Relaxed structures: NbP

In NbP, one Nb atom in 18 was replaced by Zr or Ta. All runs used one cell of 36 atoms, in which the atoms and the lattice relaxed.

Zr substituting for Nb in NbP (I41md), 1 in 18, relaxed in r2SCAN:
{"group": "Imm2", "cell": {"a": 10.026, "b": 10.053, "c": 11.516}, "sites": [["Nb", "2a", 0, 0, 0.917], ["Nb", "4c", 0.1669, 0, 0.6664], ["Nb", "4c", 0.1673, 0.5, 0.4177], ["Nb", "4d", 0, 0.1653, 0.1671], ["Nb", "4d", 0, 0.3319, 0.916], ["Nb", "8e", 0.1657, 0.3341, 0.6671], ["Nb", "8e", 0.1664, 0.1665, 0.417], ["P", "2a", 0, 0, 0.3341], ["P", "2b", 0, 0.5, 0.5836], ["P", "4c", 0.1656, 0.5, 0.8345], ["P", "4c", 0.1673, 0, 0.0841], ["P", "4d", 0, 0.167, 0.5842], ["P", "4d", 0, 0.3303, 0.3358], ["P", "8e", 0.1672, 0.1659, 0.8334], ["P", "8e", 0.1696, 0.3292, 0.0826], ["Zr", "2b", 0, 0.5, 0.1661]]}

Zr substituting for Nb in NbP (I41md), 1 in 18, relaxed in PBE:
{"group": "Imm2", "cell": {"a": 10.043, "b": 10.076, "c": 11.493}, "sites": [["Nb", "2a", 0, 0, 0.9168], ["Nb", "4c", 0.1669, 0, 0.6661], ["Nb", "4c", 0.1671, 0.5, 0.4177], ["Nb", "4d", 0, 0.1655, 0.167], ["Nb", "4d", 0, 0.3317, 0.9159], ["Nb", "8e", 0.1657, 0.3341, 0.6669], ["Nb", "8e", 0.1664, 0.1665, 0.4168], ["P", "2a", 0, 0, 0.3343], ["P", "2b", 0, 0.5, 0.5839], ["P", "4c", 0.1656, 0.5, 0.8348], ["P", "4c", 0.1672, 0, 0.0843], ["P", "4d", 0, 0.1669, 0.5843], ["P", "4d", 0, 0.3306, 0.3359], ["P", "8e", 0.1673, 0.1658, 0.8335], ["P", "8e", 0.1693, 0.3294, 0.0828], ["Zr", "2b", 0, 0.5, 0.1659]]}

Ta substituting for Nb in NbP (I41md), 1 in 18, relaxed in r2SCAN:
{"group": "Imm2", "cell": {"a": 10.017, "b": 10.022, "c": 11.444}, "sites": [["Nb", "2a", 0, 0, 0.9168], ["Nb", "4c", 0.1669, 0.5, 0.4166], ["Nb", "4c", 0.167, 0, 0.6671], ["Nb", "4d", 0, 0.1665, 0.1669], ["Nb", "4d", 0, 0.3337, 0.9169], ["Nb", "8e", 0.1667, 0.3333, 0.6668], ["Nb", "8e", 0.1667, 0.1667, 0.4169], ["P", "2a", 0, 0, 0.334], ["P", "2b", 0, 0.5, 0.5837], ["P", "4c", 0.1667, 0, 0.0838], ["P", "4c", 0.1668, 0.5, 0.8337], ["P", "4d", 0, 0.1665, 0.584], ["P", "4d", 0, 0.3336, 0.3334], ["P", "8e", 0.1664, 0.3335, 0.084], ["P", "8e", 0.1665, 0.1668, 0.8339], ["Ta", "2b", 0, 0.5, 0.1668]]}

Ta substituting for Nb in NbP (I41md), 1 in 18, relaxed in PBE:
{"group": "Imm2", "cell": {"a": 10.041, "b": 10.045, "c": 11.423}, "sites": [["Nb", "2a", 0, 0, 0.9167], ["Nb", "4c", 0.1669, 0.5, 0.4165], ["Nb", "4c", 0.167, 0, 0.6669], ["Nb", "4d", 0, 0.1664, 0.1667], ["Nb", "4d", 0, 0.3336, 0.9167], ["Nb", "8e", 0.1666, 0.3333, 0.6666], ["Nb", "8e", 0.1667, 0.1667, 0.4167], ["P", "2a", 0, 0, 0.3342], ["P", "2b", 0, 0.5, 0.5839], ["P", "4c", 0.1668, 0.5, 0.8339], ["P", "4c", 0.1668, 0, 0.084], ["P", "4d", 0, 0.1665, 0.5842], ["P", "4d", 0, 0.3334, 0.3338], ["P", "8e", 0.1665, 0.1668, 0.8341], ["P", "8e", 0.1666, 0.3333, 0.0841], ["Ta", "2b", 0, 0.5, 0.1666]]}
